Computed properties of GaSb5Te9 (P3m1)

This crystal was built from InSb5Te9 (P3m1; itself made from Sb2Te3 by substitution) by replacing In by Ga.

How was it computed?
The geometry is from r2SCAN+D3(BJ) (our DFT code, 500 eV cutoff) under symmetry constraints. Single-point runs followed with LDA (VASP). Values from rVV10 (our DFT code) follow a separate relaxation.

Computing times, on virtual CPUs of a shared AMD EPYC server
Method | k-points | One run
r2SCAN+D3(BJ) (our DFT code) | 9×9×1 | 2.1 min on 1 CPU
rVV10 (our DFT code) | 9×9×1 | 81 s on 1 CPU
LDA (VASP) | 9×9×1 | not given
r2SCAN (VASP) | 9×9×1 | not given
One run is the wall time to compute the 15-atom cell from scratch, at fixed geometry with those k-points, plus any analysis of its bands, orbitals and charges, which differs between methods.

The density of states is a broadened average over interpolated bands, and can be 20% or more from the value at the Fermi level itself.

Where are the atoms?
The crystal is trigonal (P3m1). Its primitive cell in fractional coordinates:
a, b, c = 4.233, 4.233, 30.65 Å; α, β, γ = 90°, 90°, 120°
Ga 0 0 0.3993
Sb 0 0 0.5972
Sb 0.6667 0.3333 0.937
Sb 0.6667 0.3333 0.7276
Sb 0.3333 0.6667 0.2757
Sb 0.3333 0.6667 0.0673
Te 0 0 0.7838
Te 0 0 0.2198
Te 0 0 0.0021
Te 0.6667 0.3333 0.1233
Te 0.6667 0.3333 0.5415
Te 0.6667 0.3333 0.3395
Te 0.3333 0.6667 0.442
Te 0.3333 0.6667 0.881
Te 0.3333 0.6667 0.6629

What does the calculation predict?
Property | Method and value
Formation energy (eV/atom) | r2SCAN+D3(BJ) gives −0.138, rVV10 gives −0.118
Volume per atom (Å³) | r2SCAN+D3(BJ) gives 31.71, rVV10 gives 33.16
Density of states within 0.4 eV of E_F (states/eV per atom) | r2SCAN+D3(BJ) gives 0.18, rVV10 gives 0.31, LDA gives 0.25
Highest phonon at Γ (cm⁻¹) | rVV10 gives 160

It has no band gap in r2SCAN+D3(BJ), and the states at the Fermi level are mainly Te p.

What is known of its stability?
At 0 K, r2SCAN+D3(BJ) finds a vibration that is very soft or unstable.